Monoclinic Pb2CdV2O8 from first principles

The starting structure is that of Pb2MnV2O8 (P21/m), with Mn replaced by Cd.

VASP relaxed the atoms and the lattice in PBE+U, with PBE PAW potentials (O, V_pv, Cd, Pb_d), a 520 eV cutoff, Gaussian smearing of 0.05 eV, U = 3.25 eV on V d and 3×3×3 k-points along the computed cell's own vectors. r2SCAN was run once at that geometry, with no U, from the same starting spins. The spins are collinear and spin–orbit coupling is left out, so no moment has an orbital part. An atom's moment is the part within a sphere round it, so the atoms' moments needn't add up to the cell's.

Computing times, on virtual CPUs of a shared server
Method | k-points | Work | Runs | Total CPU time
PBE+U (VASP) | 3×3×3 | 1 cell of 26 atoms, relaxed | 4 | 3.5 h
r2SCAN (VASP) | 3×3×3 | 1 cell of 26 atoms, fixed geometry | 1 | 1.8 h
A total includes any relaxation, mostly from another method's geometry, and further runs for band edges, spin states, other properties or references, whose cells and meshes can differ.

A machine-learned potential finds that the relaxed structure, once disturbed, distorts and gains about 25 meV per atom or more. The PBE+U formation energy is against the pure elements, each relaxed by the same method but with no U on V. It includes the fitted corrections of Wang et al. (2021) that the Materials Project uses: −0.687 eV for each O and −1.700 eV for each V. In a test on known compounds, such values lay typically 0.05 eV per atom from measured enthalpies, and over 0.18 in one case of ten. It doesn't show whether the crystal is stable against other compounds.

The crystal is monoclinic, P21/m (No. 11), with a = 7.490 Å, b = 6.800 Å, c = 9.301 Å, β = 113.1°. These and the sites are of the conventional cell, and the computed one has 26 atoms.

Element | Site | Position | Spin moment in PBE+U (μB) | Spin moment in r2SCAN (μB)
O | 2e | 0.1818, 3/4, 0.0264 | 0.00 | 0.00
O | 2e | 0.5395, 3/4, 0.0250 | 0.00 | 0.00
O | 2e | 0.0786, 1/4, 0.5121 | 0.00 | 0.00
O | 2e | 0.7150, 1/4, 0.5304 | 0.00 | 0.00
O | 4f | 0.4783, 0.5297, 0.2627 | 0.00 | 0.00
O | 4f | 0.0488, 0.0503, 0.7743 | 0.00 | 0.00
V | 2e | 0.0270, 3/4, 0.3567 | 0.00 | 0.00
V | 2e | 0.4241, 3/4, 0.1533 | 0.00 | 0.00
Cd | 2d | 1/2, 0, 1/2 | 0.00 | 0.00
Pb | 2e | 0.7711, 1/4, 0.2434 | 0.00 | 0.00
Pb | 2e | 0.1669, 1/4, 0.0129 | 0.00 | 0.00

Net spin moment of the 26-atom cell: PBE+U gives 0.00 μB, r2SCAN gives 0.01 μB
Formation energy: PBE+U gives −2.000 eV/atom
Volume: PBE+U gives 16.75 Å³ per atom

In PBE+U the state given has no atom with a moment of 0.1 μB or more, and a gap at the computed k-points. Its spins started with sizes of 3 μB on V. The crystal was first relaxed from a start with parallel spins, and two other patterns of signs were then tried at that geometry. Both ended with much the same moments as the first. An order that wasn't tried may lie lower. The relaxation kept the symmetry of the atoms and their starting spins. Any distortions of under 0.02 Å were then averaged out.